Orthorhombic Eu2CdSi3 from first principles

The starting structure is that of LiBa2Si3 (Fddd), with Ba replaced by Eu, and Li replaced by Cd.

VASP relaxed the atoms and the lattice in PBE+U, with PBE PAW potentials (Si, Cd, Eu), a 520 eV cutoff, Gaussian smearing of 0.1 eV, U = 6 eV on Eu f and 4×4×4 k-points along the computed cell's own vectors. The spins are collinear and spin–orbit coupling is left out, so no moment has an orbital part. An atom's moment is the part within a sphere round it, so the atoms' moments needn't add up to the cell's. In a test, a search of spin orders like the one below ended with antiparallel spins for three in four known antiferromagnets, and with parallel ones for seven in eight ferromagnets.

Computing times, on virtual CPUs of a shared Intel Xeon server
Method | k-points | Work | Runs | Total CPU time
PBE+U (VASP) | 4×4×4 | 1 cell of 24 atoms, relaxed | 6 | 61 h
A total includes any relaxation, mostly from another method's geometry, and further runs for band edges, spin states, other properties or references, whose cells and meshes can differ.

The PBE+U formation energy is against the pure elements, each relaxed by the same method, and has no fitted corrections. In a test on known compounds, such values lay typically 0.05 eV per atom from measured enthalpies, and over 0.18 in one case of ten. It doesn't show whether the crystal is stable against other compounds.

Net spin moment of the 24-atom cell: PBE+U gives 57.50 μB
Formation energy: PBE+U gives −0.407 eV/atom
Volume: PBE+U gives 24.02 Å³ per atom

In PBE+U the state given has parallel spins, and no gap or one of under 0.1 eV. Its spins started with sizes of 7 μB on Eu. The crystal was first relaxed from a start with parallel spins, and two other patterns of signs were then tried at that geometry. The first state is the one given. The nearest other had antiparallel spins that cancel, and lay 6 meV per atom of Eu above it. So small a difference leaves the true order open. The relaxation kept the symmetry of the atoms and their starting spins. Any distortions of under 0.02 Å were then averaged out.

The crystal is orthorhombic (Fddd). Its 24-atom cell in POSCAR format:
Eu2CdSi3
1.0
0 7.3777 9.1802
4.256 0 9.1802
4.256 7.3777 0
Si Cd Eu
12 4 8
Direct
0.6541 0.334 0.1865
0.8253 0.1865 0.334
0.1865 0.8253 0.6541
0.334 0.6541 0.8253
0.5905 0.9095 0.5905
0.9095 0.5905 0.9095
0.6595 0.3405 0.6595
0.3405 0.6595 0.3405
0.916 0.5959 0.4247
0.0635 0.4247 0.5959
0.4247 0.0635 0.916
0.5959 0.916 0.0635
0.1675 0.8325 0.1675
0.8325 0.1675 0.8325
0.0825 0.4175 0.0825
0.4175 0.0825 0.4175
0.8759 0.8759 0.1241
0.1241 0.1241 0.8759
0.3741 0.3741 0.1259
0.1259 0.1259 0.3741
0.6223 0.6223 0.3777
0.3777 0.3777 0.6223
0.6277 0.6277 0.8723
0.8723 0.8723 0.6277

Spin moments in μB, in the same order of atoms:
PBE+U: −0.02 −0.02 −0.02 −0.02 −0.02 −0.02 −0.02 −0.02 −0.02 −0.02 −0.02 −0.02 0.02 0.02 0.02 0.02 6.75 6.75 6.75 6.75 6.73 6.73 6.73 6.73